Relaxed structures: CuPtSb

Films of CuPtSb with (001) faces were cut to different thicknesses. Each has the bulk's composition, and bare surfaces. Indices refer to the conventional cell of the ordered crystal (Cmce). The in-plane lattice was held at the bulk's, and all atoms relaxed.

The (001) surface of CuPtSb (Cmce), 6.4 Å film, relaxed in r2SCAN:
12
Lattice="6.5912 -0.0004 0 -2.2071 4.9221 0 0 0 19.0746" pbc="T T F"
Sb 4.101 1.839 6.641
Pt 3.018 4.309 6.849
Cu -0.177 1.366 7.842
Cu -1.305 3.881 7.842
Pt 4.183 1.876 9.379
Sb 2.572 4.109 9.435
Sb 1.812 0.812 9.64
Pt 0.201 3.046 9.696
Cu 5.689 1.04 11.232
Cu 4.561 3.556 11.232
Pt 1.366 0.613 12.226
Sb 0.283 3.083 12.434

The (001) surface of CuPtSb (Cmce), 6.4 Å film, relaxed in PBEsol:
12
Lattice="6.5652 0 0 -2.1981 4.902 0 0 0 19.0746" pbc="T T F"
Sb 4.015 1.8 6.693
Pt 2.947 4.265 6.871
Cu -0.213 1.328 7.851
Cu -1.348 3.859 7.851
Pt 4.177 1.873 9.407
Sb 2.566 4.095 9.467
Sb 1.801 0.807 9.608
Pt 0.19 3.029 9.668
Cu 5.715 1.043 11.224
Cu 4.58 3.574 11.224
Pt 1.42 0.637 12.204
Sb 0.353 3.102 12.382

The (001) surface of CuPtSb (Cmce), 9.7 Å film, relaxed in r2SCAN:
18
Lattice="6.5912 -0.0004 0 -2.2071 4.9221 0 0 0 22.2981" pbc="T T F"
Sb 4.24 1.901 6.431
Pt 3.101 4.347 6.801
Cu -0.18 1.402 7.931
Cu -1.28 3.855 7.931
Pt 4.09 1.834 9.159
Sb 2.469 4.063 9.309
Sb 1.727 0.774 9.674
Pt 0.113 3.007 9.942
Cu 5.528 1.001 11.149
Cu 4.424 3.462 11.149
Pt 1.217 0.546 12.356
Sb 0.623 3.235 12.624
Sb 3.572 1.602 12.989
Pt 2.987 4.295 13.139
Cu -0.176 1.394 14.367
Cu -1.284 3.863 14.367
Pt 4.205 1.886 15.497
Sb 3.136 4.362 15.868

The (001) surface of CuPtSb (Cmce), 9.7 Å film, relaxed in PBEsol:
18
Lattice="6.5652 0 0 -2.1981 4.902 0 0 0 22.2981" pbc="T T F"
Sb 4.177 1.873 6.489
Pt 3.083 4.326 6.803
Cu -0.185 1.369 7.961
Cu -1.299 3.854 7.961
Pt 4.097 1.837 9.192
Sb 2.471 4.052 9.326
Sb 1.734 0.778 9.695
Pt 0.115 2.996 9.931
Cu 5.538 1.011 11.149
Cu 4.439 3.462 11.149
Pt 1.214 0.545 12.367
Sb 0.635 3.229 12.603
Sb 3.57 1.601 12.972
Pt 2.998 4.288 13.106
Cu -0.2 1.403 14.338
Cu -1.284 3.82 14.338
Pt 4.182 1.875 15.496
Sb 3.078 4.324 15.809
